Relaxed structures: GeCSi6

In GeCSi6, one Ge atom in 4 was replaced by Ga, As or Sb. All runs used one cell of 32 atoms, in which the atoms and the lattice relaxed.

GeCSi6 (R3), relaxed in PBE (Quantum ESPRESSO):
{"group": "R3", "cell": {"a": 8.949, "c": 5.551}, "sites": [["C", "3a", 0, 0, 0.7085], ["Ge", "3a", 0, 0, 0.3276], ["Si", "9b", 0.0478, 0.2765, 0.2299], ["Si", "9b", 0.1203, 0.683, 0.4247]]}

Ga substituting for Ge in GeCSi6 (R3), 1 in 4, relaxed in PBE (Quantum ESPRESSO):
{"group": "R3", "cell": {"a": 8.933, "c": 22.23}, "sites": [["C", "3a", 0, 0, 0.0728], ["C", "3a", 0, 0, 0.3225], ["C", "3a", 0, 0, 0.5726], ["C", "3a", 0, 0, 0.8192], ["Ga", "3a", 0, 0, 0.9169], ["Ge", "3a", 0, 0, 0.1677], ["Ge", "3a", 0, 0, 0.4176], ["Ge", "3a", 0, 0, 0.6678], ["Si", "9b", 0.0125, 0.7838, 0.31], ["Si", "9b", 0.0144, 0.7867, 0.0602], ["Si", "9b", 0.0213, 0.7922, 0.8107], ["Si", "9b", 0.0237, 0.7907, 0.561], ["Si", "9b", 0.1005, 0.3923, 0.8599], ["Si", "9b", 0.1021, 0.3953, 0.6114], ["Si", "9b", 0.1052, 0.3903, 0.1087], ["Si", "9b", 0.1078, 0.3899, 0.3592]]}

As substituting for Ge in GeCSi6 (R3), 1 in 4, relaxed in PBE (Quantum ESPRESSO):
{"group": "R3", "cell": {"a": 8.935, "c": 22.307}, "sites": [["As", "3a", 0, 0, 0.0819], ["C", "3a", 0, 0, 0.1749], ["C", "3a", 0, 0, 0.4261], ["C", "3a", 0, 0, 0.6765], ["C", "3a", 0, 0, 0.9267], ["Ge", "3a", 0, 0, 0.3318], ["Ge", "3a", 0, 0, 0.582], ["Ge", "3a", 0, 0, 0.832], ["Si", "9b", 0.0444, 0.276, 0.307], ["Si", "9b", 0.0477, 0.2805, 0.0592], ["Si", "9b", 0.0478, 0.2767, 0.5573], ["Si", "9b", 0.0537, 0.2788, 0.809], ["Si", "9b", 0.113, 0.674, 0.8564], ["Si", "9b", 0.1172, 0.6779, 0.1058], ["Si", "9b", 0.1183, 0.6804, 0.6058], ["Si", "9b", 0.1206, 0.6834, 0.3555]]}

Sb substituting for Ge in GeCSi6 (R3), 1 in 4, relaxed in PBE (Quantum ESPRESSO):
{"group": "R3", "cell": {"a": 9.032, "c": 22.062}, "sites": [["C", "3a", 0, 0, 0.0723], ["C", "3a", 0, 0, 0.3226], ["C", "3a", 0, 0, 0.5729], ["C", "3a", 0, 0, 0.8205], ["Ge", "3a", 0, 0, 0.1682], ["Ge", "3a", 0, 0, 0.4185], ["Ge", "3a", 0, 0, 0.6687], ["Sb", "3a", 0, 0, 0.9235], ["Si", "9b", 0.0099, 0.7842, 0.3096], ["Si", "9b", 0.0126, 0.7854, 0.8086], ["Si", "9b", 0.0143, 0.7876, 0.0597], ["Si", "9b", 0.0159, 0.7878, 0.5598], ["Si", "9b", 0.0848, 0.3688, 0.61], ["Si", "9b", 0.1094, 0.3884, 0.8577], ["Si", "9b", 0.1103, 0.3885, 0.1097], ["Si", "9b", 0.1172, 0.3868, 0.3625]]}

Sb substituting for Ge in GeCSi6 (R3), 1 in 4, relaxed in r2SCAN (GPAW):
{"group": "R3", "cell": {"a": 9.002, "c": 22.542}, "sites": [["C", "3a", 0, 0, 0.0743], ["C", "3a", 0, 0, 0.3246], ["C", "3a", 0, 0, 0.5748], ["C", "3a", 0, 0, 0.823], ["Ge", "3a", 0, 0, 0.1676], ["Ge", "3a", 0, 0, 0.4179], ["Ge", "3a", 0, 0, 0.6682], ["Sb", "3a", 0, 0, 0.9227], ["Si", "9b", 0.0121, 0.7827, 0.3125], ["Si", "9b", 0.0168, 0.784, 0.8119], ["Si", "9b", 0.0173, 0.7858, 0.5627], ["Si", "9b", 0.0189, 0.7875, 0.0627], ["Si", "9b", 0.0821, 0.3732, 0.6064], ["Si", "9b", 0.1027, 0.3928, 0.1063], ["Si", "9b", 0.1028, 0.3923, 0.8549], ["Si", "9b", 0.11, 0.3901, 0.3582]]}
